Relaxed structures: Sn2Pt2S3Se5

One point defect at a time was put into Sn2Pt2S3Se5: Sn vacancy (site 2 of 2); Pt vacancy (next to 6 Se); Sn interstitial. The perfect cell has 48 atoms. Its lattice was held, and the atoms relaxed.

Sn2Pt2S3Se5 (P3m1), relaxed in r2SCAN+rVV10:
{"group": "P3m1", "cell": {"a": 3.712, "c": 22.675}, "sites": [["Pt", "1a", 0, 0, 0.5137], ["Pt", "1a", 0, 0, 0.7318], ["S", "1b", "1/3", "2/3", 0.0593], ["S", "1b", "1/3", "2/3", 0.3301], ["S", "1b", "1/3", "2/3", 0.565], ["Se", "1b", "1/3", "2/3", 0.7898], ["Se", "1c", "2/3", "1/3", 0.1947], ["Se", "1c", "2/3", "1/3", 0.4567], ["Se", "1c", "2/3", "1/3", 0.6747], ["Se", "1c", "2/3", "1/3", 0.9239], ["Sn", "1a", 0, 0, 0.2654], ["Sn", "1a", 0, 0, 0.9949]]}

A neutral Sn vacancy (site 2 of 2) in Sn2Pt2S3Se5 (P3m1), 48-atom cell, relaxed in r2SCAN+rVV10:
{"group": "P3m1", "cell": {"a": 7.423, "c": 22.675}, "sites": [["Pt", "1a", 0, 0, 0.5122], ["Pt", "1a", 0, 0, 0.7278], ["Pt", "3d", 0.0004, 0.5002, 0.5115], ["Pt", "3d", 0.5, 0, 0.7278], ["S", "1c", "2/3", "1/3", 0.0561], ["S", "1c", "2/3", "1/3", 0.3427], ["S", "1c", "2/3", "1/3", 0.5628], ["S", "3d", 0.1571, 0.3142, 0.3347], ["S", "3d", 0.1667, 0.3335, 0.0575], ["S", "3d", 0.1672, 0.3344, 0.5627], ["Se", "1b", "1/3", "2/3", 0.2042], ["Se", "1b", "1/3", "2/3", 0.4537], ["Se", "1b", "1/3", "2/3", 0.6709], ["Se", "1b", "1/3", "2/3", 0.9218], ["Se", "1c", "2/3", "1/3", 0.7861], ["Se", "3d", 0.1667, 0.3334, 0.786], ["Se", "3d", 0.3318, 0.1659, 0.4548], ["Se", "3d", 0.3325, 0.1662, 0.9219], ["Se", "3d", 0.3334, 0.1667, 0.6708], ["Se", "3d", 0.4116, 0.2058, 0.1969], ["Sn", "1a", 0, 0, 0.9934], ["Sn", "3d", 0.0002, 0.5001, 0.9928], ["Sn", "3d", 0.0123, 0.5061, 0.2832]]}

A neutral Sn vacancy (site 2 of 2) in Sn2Pt2S3Se5 (P3m1), 48-atom cell, relaxed in rVV10:
{"group": "P3m1", "cell": {"a": 7.608, "c": 22.094}, "sites": [["Pt", "1a", 0, 0, 0.5077], ["Pt", "1a", 0, 0, 0.7303], ["Pt", "3d", 0.0003, 0.5001, 0.5069], ["Pt", "3d", 0.5, 0.0001, 0.7305], ["S", "1c", "2/3", "1/3", 0.0615], ["S", "1c", "2/3", "1/3", 0.3446], ["S", "1c", "2/3", "1/3", 0.5609], ["S", "3d", 0.1626, 0.3252, 0.3395], ["S", "3d", 0.1668, 0.3336, 0.0626], ["S", "3d", 0.1677, 0.3355, 0.5598], ["Se", "1b", "1/3", "2/3", 0.2001], ["Se", "1b", "1/3", "2/3", 0.4451], ["Se", "1b", "1/3", "2/3", 0.6709], ["Se", "1b", "1/3", "2/3", 0.9203], ["Se", "1c", "2/3", "1/3", 0.791], ["Se", "3d", 0.1666, 0.3332, 0.7908], ["Se", "3d", 0.332, 0.166, 0.9202], ["Se", "3d", 0.3321, 0.1661, 0.4482], ["Se", "3d", 0.3338, 0.1669, 0.6708], ["Se", "3d", 0.3712, 0.1856, 0.1979], ["Sn", "1a", 0, 0, 0.996], ["Sn", "3d", 0.0086, 0.5043, 0.2794], ["Sn", "3d", 0.5001, 0.0002, 0.9952]]}

A neutral Pt vacancy (next to 6 Se) in Sn2Pt2S3Se5 (P3m1), 48-atom cell, relaxed in r2SCAN+rVV10:
{"group": "P3", "cell": {"a": 7.423, "c": 22.675}, "sites": [["Pt", "1c", "2/3", "1/3", 0.5181], ["Pt", "3d", 0.1332, 0.7998, 0.7339], ["Pt", "3d", 0.1655, 0.3325, 0.5186], ["S", "1b", "1/3", "2/3", 0.0526], ["S", "1b", "1/3", "2/3", 0.3294], ["S", "1b", "1/3", "2/3", 0.5718], ["S", "3d", 0.3329, 0.1659, 0.053], ["S", "3d", 0.3332, 0.1664, 0.3294], ["S", "3d", 0.3339, 0.1696, 0.5696], ["Se", "1a", 0, 0, 0.1938], ["Se", "1a", 0, 0, 0.4608], ["Se", "1a", 0, 0, 0.6762], ["Se", "1a", 0, 0, 0.9158], ["Se", "1b", "1/3", "2/3", 0.7924], ["Se", "3d", 0.0002, 0.5002, 0.1938], ["Se", "3d", 0.0013, 0.5017, 0.4616], ["Se", "3d", 0.3493, 0.1408, 0.7838], ["Se", "3d", 0.4747, 0.0143, 0.6839], ["Se", "3d", 0.4991, 0.4969, 0.9175], ["Sn", "1c", "2/3", "1/3", 0.2645], ["Sn", "1c", "2/3", "1/3", 0.9895], ["Sn", "3d", 0.1661, 0.333, 0.9883], ["Sn", "3d", 0.1666, 0.8333, 0.2646]]}

A neutral Pt vacancy (next to 6 Se) in Sn2Pt2S3Se5 (P3m1), 48-atom cell, relaxed in rVV10:
{"group": "P3", "cell": {"a": 7.608, "c": 22.094}, "sites": [["Pt", "1c", "2/3", "1/3", 0.5147], ["Pt", "3d", 0.1348, 0.8016, 0.7371], ["Pt", "3d", 0.1659, 0.3328, 0.5151], ["S", "1b", "1/3", "2/3", 0.0552], ["S", "1b", "1/3", "2/3", 0.3339], ["S", "1b", "1/3", "2/3", 0.5703], ["S", "3d", 0.3324, 0.1656, 0.0562], ["S", "3d", 0.333, 0.1663, 0.3339], ["S", "3d", 0.3338, 0.1687, 0.5682], ["Se", "1a", 0, 0, 0.1915], ["Se", "1a", 0, 0, 0.4553], ["Se", "1a", 0, 0, 0.6764], ["Se", "1a", 0, 0, 0.9095], ["Se", "1b", "1/3", "2/3", 0.7982], ["Se", "3d", 0.0002, 0.5001, 0.1915], ["Se", "3d", 0.0011, 0.5014, 0.4559], ["Se", "3d", 0.348, 0.1432, 0.7893], ["Se", "3d", 0.4766, 0.0134, 0.6848], ["Se", "3d", 0.4995, 0.4944, 0.9137], ["Sn", "1c", "2/3", "1/3", 0.2656], ["Sn", "1c", "2/3", "1/3", 0.991], ["Sn", "3d", 0.1656, 0.3331, 0.9879], ["Sn", "3d", 0.1666, 0.8333, 0.2656]]}

A neutral Sn interstitial in Sn2Pt2S3Se5 (P3m1), 48-atom cell, relaxed in r2SCAN+rVV10:
{"group": "P3m1", "cell": {"a": 7.423, "c": 22.675}, "sites": [["Pt", "1a", 0, 0, 0.5177], ["Pt", "1a", 0, 0, 0.7284], ["Pt", "3d", 0.0001, 0.5001, 0.7281], ["Pt", "3d", 0.5, 0.0001, 0.5178], ["S", "1c", "2/3", "1/3", 0.0498], ["S", "1c", "2/3", "1/3", 0.3419], ["S", "1c", "2/3", "1/3", 0.5687], ["S", "3d", 0.1647, 0.3293, 0.0485], ["S", "3d", 0.1658, 0.3315, 0.3431], ["S", "3d", 0.1666, 0.3332, 0.5687], ["Se", "1b", "1/3", "2/3", 0.2055], ["Se", "1b", "1/3", "2/3", 0.4612], ["Se", "1b", "1/3", "2/3", 0.6714], ["Se", "1b", "1/3", "2/3", 0.9139], ["Se", "1c", "2/3", "1/3", 0.7856], ["Se", "3d", 0.1671, 0.3342, 0.786], ["Se", "3d", 0.333, 0.1665, 0.6715], ["Se", "3d", 0.3337, 0.1669, 0.4611], ["Se", "3d", 0.3396, 0.1698, 0.9097], ["Se", "3d", 0.3429, 0.1715, 0.2048], ["Sn", "1a", 0, 0, 0.1254], ["Sn", "1a", 0, 0, 0.2795], ["Sn", "1a", 0, 0, 0.9742], ["Sn", "3d", 0.0057, 0.5029, 0.2791], ["Sn", "3d", 0.503, 0.006, 0.983]]}

A neutral Sn interstitial in Sn2Pt2S3Se5 (P3m1), 48-atom cell, relaxed in rVV10:
{"group": "P3m1", "cell": {"a": 7.608, "c": 22.094}, "sites": [["Pt", "1c", "2/3", "1/3", 0.5155], ["Pt", "1c", "2/3", "1/3", 0.7304], ["Pt", "3d", 0.1665, 0.333, 0.7298], ["Pt", "3d", 0.1667, 0.3335, 0.5158], ["S", "1b", "1/3", "2/3", 0.0533], ["S", "1b", "1/3", "2/3", 0.3459], ["S", "1b", "1/3", "2/3", 0.5684], ["S", "3d", 0.3326, 0.1663, 0.3477], ["S", "3d", 0.3336, 0.1668, 0.5683], ["S", "3d", 0.3343, 0.1671, 0.0512], ["Se", "1a", 0, 0, 0.2024], ["Se", "1a", 0, 0, 0.4573], ["Se", "1a", 0, 0, 0.6709], ["Se", "1a", 0, 0, 0.9105], ["Se", "1b", "1/3", "2/3", 0.789], ["Se", "3d", 0.0007, 0.5003, 0.457], ["Se", "3d", 0.0098, 0.5049, 0.9054], ["Se", "3d", 0.0163, 0.5082, 0.2018], ["Se", "3d", 0.332, 0.166, 0.7899], ["Se", "3d", 0.5003, 0.0006, 0.6711], ["Sn", "1c", "2/3", "1/3", 0.1263], ["Sn", "1c", "2/3", "1/3", 0.2822], ["Sn", "1c", "2/3", "1/3", 0.9705], ["Sn", "3d", 0.1632, 0.3264, 0.2801], ["Sn", "3d", 0.1698, 0.3396, 0.9835]]}
